Relaxed structures: InRhO3

Films of InRhO3 with (100) faces were cut to different thicknesses. Each has the bulk's composition, and bare surfaces. The in-plane lattice was held at the bulk's, and all atoms relaxed.

InRhO3 (Pnma), relaxed in HSE06:
{"group": "Pnma", "cell": {"a": 5.402, "b": 7.686, "c": 5.241}, "sites": [["In", "4c", 0.063, 0.25, 0.4759], ["O", "4c", 0.0687, 0.75, 0.1351], ["O", "8d", 0.1967, 0.5761, 0.6938], ["Rh", "4a", 0, 0, 0]]}

InRhO3 (Pnma), relaxed in PBEsol:
{"group": "Pnma", "cell": {"a": 5.412, "b": 7.713, "c": 5.252}, "sites": [["In", "4c", 0.0615, 0.25, 0.4748], ["O", "4c", 0.0676, 0.75, 0.1352], ["O", "8d", 0.2024, 0.5776, 0.6994], ["Rh", "4a", 0, 0, 0]]}

InRhO3 (Pnma), relaxed in r2SCAN:
{"group": "Pnma", "cell": {"a": 5.435, "b": 7.73, "c": 5.255}, "sites": [["In", "4c", 0.0646, 0.25, 0.4744], ["O", "4c", 0.069, 0.75, 0.1374], ["O", "8d", 0.1983, 0.5776, 0.695], ["Rh", "4a", 0, 0, 0]]}

The (100) surface of InRhO3 (Pnma), 5.4 Å film, relaxed in HSE06:
20
Lattice="7.6828 0 0 0 5.2411 0 0 0 17.8966" pbc="T T F"
O 3.971 4.387 6.677
O 7.554 4.387 6.677
O 5.762 2.085 7.21
In 1.921 5.052 7.468
In 5.762 5.23 7.515
Rh 3.869 2.679 7.676
Rh 7.656 2.679 7.676
O 1.921 3.121 8.193
O 0.462 0.913 8.56
O 3.379 0.913 8.56
O 4.304 3.534 9.337
O 7.22 3.534 9.337
O 5.762 0.501 9.704
Rh 0.027 0.058 10.221
Rh 3.814 0.058 10.221
In 5.762 2.432 10.428
In 1.921 2.609 10.381
O 1.921 4.705 10.687
O 0.129 1.766 11.219
O 3.712 1.766 11.219

The (100) surface of InRhO3 (Pnma), 5.4 Å film, relaxed in PBEsol:
20
Lattice="7.7129 0 0 0 5.2524 0 0 0 17.8966" pbc="T T F"
O 4.011 4.291 6.607
O 7.558 4.291 6.607
O 5.785 2.187 7.221
In 1.928 5.115 7.29
In 5.785 0.07 7.48
Rh 3.901 2.725 7.713
Rh 7.668 2.725 7.713
O 1.928 3.157 8.152
O 0.27 0.851 8.365
O 3.587 0.851 8.365
O 4.126 3.477 9.531
O 7.443 3.477 9.531
O 5.785 0.531 9.745
Rh 0.045 0.099 10.184
Rh 3.812 0.099 10.184
In 1.928 2.697 10.416
In 5.785 2.489 10.607
O 1.928 4.813 10.675
O 0.155 1.664 11.29
O 3.701 1.664 11.29

The (100) surface of InRhO3 (Pnma), 5.4 Å film, relaxed in r2SCAN:
20
Lattice="7.73 0 0 0 5.2547 0 0 0 17.8966" pbc="T T F"
O 4.012 4.348 6.618
O 7.583 4.348 6.618
O 5.797 2.146 7.196
In 1.932 5.095 7.366
In 5.797 0.045 7.482
Rh 3.902 2.713 7.688
Rh 7.692 2.713 7.688
O 1.932 3.152 8.186
O 0.344 0.858 8.434
O 3.521 0.858 8.434
O 4.209 3.485 9.463
O 7.386 3.485 9.463
O 5.797 0.525 9.71
Rh 0.037 0.085 10.209
Rh 3.828 0.085 10.209
In 1.932 2.673 10.415
In 5.797 2.467 10.531
O 1.932 4.773 10.701
O 0.147 1.72 11.278
O 3.718 1.72 11.278

The (100) surface of InRhO3 (Pnma), 8.1 Å film, relaxed in HSE06:
30
Lattice="7.6828 0 0 0 5.2411 0 0 0 20.6026" pbc="T T F"
O 4.02 4.652 6.74
O 7.505 4.652 6.74
O 5.762 2.287 7.194
In 1.921 0.115 7.511
In 5.762 0.237 7.597
Rh 3.885 2.887 7.603
Rh 7.639 2.887 7.603
O 1.921 3.367 7.976
O 0.566 1.171 8.72
O 3.275 1.171 8.72
O 4.225 3.524 9.362
O 7.299 3.524 9.362
O 5.762 0.62 9.786
In 1.921 2.566 9.994
Rh 0 0 10.301
Rh 3.841 0 10.301
In 5.762 2.675 10.609
O 1.921 4.622 10.817
O 0.384 1.718 11.241
O 3.458 1.718 11.241
O 4.408 4.07 11.882
O 7.116 4.07 11.882
O 5.762 1.874 12.626
Rh 0.044 2.354 13
Rh 3.798 2.354 13
In 1.921 5.004 13.005
In 5.762 5.126 13.092
O 1.921 2.954 13.408
O 0.178 0.59 13.863
O 3.663 0.59 13.863

The (100) surface of InRhO3 (Pnma), 8.1 Å film, relaxed in PBEsol:
30
Lattice="7.7129 0 0 0 5.2524 0 0 0 20.6026" pbc="T T F"
O 4.065 4.622 6.694
O 7.505 4.622 6.694
O 5.785 2.315 7.202
In 1.928 0.169 7.411
In 5.785 0.245 7.589
Rh 3.905 2.902 7.591
Rh 7.664 2.902 7.591
O 1.928 3.398 7.918
O 0.565 1.166 8.708
O 3.292 1.166 8.708
O 4.158 3.511 9.395
O 7.411 3.511 9.395
O 5.785 0.591 9.777
In 1.928 2.576 9.966
Rh 0 0 10.301
Rh 3.856 0 10.301
In 5.785 2.677 10.636
O 1.928 4.661 10.826
O 0.302 1.742 11.207
O 3.555 1.742 11.207
O 4.421 4.086 11.894
O 7.148 4.086 11.894
O 5.785 1.854 12.685
Rh 0.049 2.35 13.012
Rh 3.808 2.35 13.012
In 1.928 5.008 13.014
In 5.785 5.083 13.191
O 1.928 2.937 13.401
O 0.208 0.631 13.908
O 3.648 0.631 13.908

The (100) surface of InRhO3 (Pnma), 8.1 Å film, relaxed in r2SCAN:
30
Lattice="7.73 0 0 0 5.2547 0 0 0 20.6026" pbc="T T F"
O 4.058 4.666 6.704
O 7.537 4.666 6.704
O 5.797 2.306 7.172
In 1.932 0.154 7.447
In 5.797 0.246 7.589
Rh 3.912 2.908 7.579
Rh 7.683 2.908 7.579
O 1.932 3.406 7.952
O 0.576 1.176 8.711
O 3.289 1.176 8.711
O 4.222 3.519 9.372
O 7.373 3.519 9.372
O 5.797 0.621 9.773
In 1.932 2.573 9.972
Rh 0 0 10.301
Rh 3.865 0 10.301
In 5.797 2.681 10.63
O 1.932 4.634 10.829
O 0.357 1.736 11.23
O 3.508 1.736 11.23
O 4.441 4.078 11.892
O 7.154 4.078 11.892
O 5.797 1.849 12.651
Rh 0.047 2.347 13.024
Rh 3.818 2.347 13.024
In 1.932 5.008 13.013
In 5.797 5.1 13.155
O 1.932 2.948 13.431
O 0.193 0.589 13.898
O 3.672 0.589 13.898

The (100) surface of InRhO3 (Pnma), 10.8 Å film, relaxed in HSE06:
40
Lattice="7.6828 0 0 0 5.2411 0 0 0 23.3086" pbc="T T F"
O 4.027 4.545 6.75
O 7.497 4.545 6.75
O 5.762 2.193 7.2
In 1.921 5.237 7.513
In 5.762 0.149 7.59
Rh 3.89 2.785 7.62
Rh 7.634 2.785 7.62
O 1.921 3.252 7.975
O 0.562 1.068 8.704
O 3.28 1.068 8.704
O 4.222 3.395 9.398
O 7.303 3.395 9.398
O 5.762 0.557 9.795
In 1.921 2.397 9.999
Rh 3.846 5.146 10.278
Rh 7.678 5.146 10.278
In 5.762 2.596 10.638
O 1.921 4.456 10.678
O 0.589 1.469 11.419
O 3.253 1.469 11.419
O 4.43 4.089 11.89
O 7.094 4.089 11.89
O 5.762 1.835 12.63
In 1.921 5.216 12.671
Rh 0.005 2.525 13.031
Rh 3.836 2.525 13.031
In 5.762 5.018 13.309
O 1.921 3.177 13.513
O 0.38 0.775 13.91
O 3.461 0.775 13.91
O 4.403 3.689 14.604
O 7.121 3.689 14.604
O 5.762 0.632 15.334
Rh 0.049 0.164 15.688
Rh 3.793 0.164 15.688
In 1.921 2.77 15.718
In 5.762 2.616 15.795
O 1.921 4.813 16.108
O 0.185 1.925 16.558
O 3.656 1.925 16.558

The (100) surface of InRhO3 (Pnma), 10.8 Å film, relaxed in PBEsol:
40
Lattice="7.7129 0 0 0 5.2524 0 0 0 23.3086" pbc="T T F"
O 4.066 4.516 6.698
O 7.503 4.516 6.698
O 5.785 2.217 7.206
In 1.928 0.054 7.41
In 5.785 0.152 7.57
Rh 3.906 2.799 7.604
Rh 7.663 2.799 7.604
O 1.928 3.289 7.931
O 0.557 1.066 8.699
O 3.299 1.066 8.699
O 4.158 3.388 9.431
O 7.411 3.388 9.431
O 5.785 0.535 9.782
In 1.928 2.413 9.978
Rh 0.001 5.157 10.267
Rh 3.855 5.157 10.267
In 5.785 2.609 10.623
O 1.928 4.484 10.677
O 0.597 1.46 11.429
O 3.26 1.46 11.429
O 4.453 4.086 11.88
O 7.116 4.086 11.88
O 5.785 1.857 12.631
In 1.928 5.235 12.686
Rh 3.858 2.531 13.041
Rh 7.712 2.531 13.041
In 5.785 5.039 13.331
O 1.928 3.161 13.527
O 0.302 0.762 13.877
O 3.555 0.762 13.877
O 4.414 3.692 14.609
O 7.156 3.692 14.609
O 5.785 0.663 15.378
Rh 0.05 0.172 15.705
Rh 3.807 0.172 15.705
In 1.928 2.779 15.738
In 5.785 2.68 15.899
O 1.928 4.844 16.103
O 0.21 1.89 16.611
O 3.647 1.89 16.611

The (100) surface of InRhO3 (Pnma), 10.8 Å film, relaxed in r2SCAN:
40
Lattice="7.73 0 0 0 5.2547 0 0 0 23.3086" pbc="T T F"
O 4.062 4.554 6.705
O 7.533 4.554 6.705
O 5.797 2.205 7.17
In 1.932 0.027 7.442
In 5.797 0.151 7.569
Rh 3.916 2.797 7.588
Rh 7.679 2.797 7.588
O 1.932 3.284 7.948
O 0.57 1.067 8.69
O 3.295 1.067 8.69
O 4.215 3.387 9.404
O 7.38 3.387 9.404
O 5.797 0.556 9.773
In 1.932 2.403 9.974
Rh 3.868 5.155 10.264
Rh 7.727 5.155 10.264
In 5.797 2.609 10.635
O 1.932 4.46 10.68
O 0.602 1.464 11.421
O 3.263 1.464 11.421
O 4.467 4.092 11.887
O 7.128 4.092 11.887
O 5.797 1.833 12.629
In 1.932 5.236 12.674
Rh 0.003 2.528 13.045
Rh 3.862 2.528 13.045
In 5.797 5.031 13.335
O 1.932 3.183 13.536
O 0.35 0.76 13.904
O 3.515 0.76 13.904
O 4.435 3.694 14.619
O 7.16 3.694 14.619
O 5.797 0.657 15.361
Rh 0.051 0.17 15.72
Rh 3.814 0.17 15.72
In 1.932 2.779 15.74
In 5.797 2.655 15.866
O 1.932 4.833 16.138
O 0.197 1.927 16.604
O 3.668 1.927 16.604
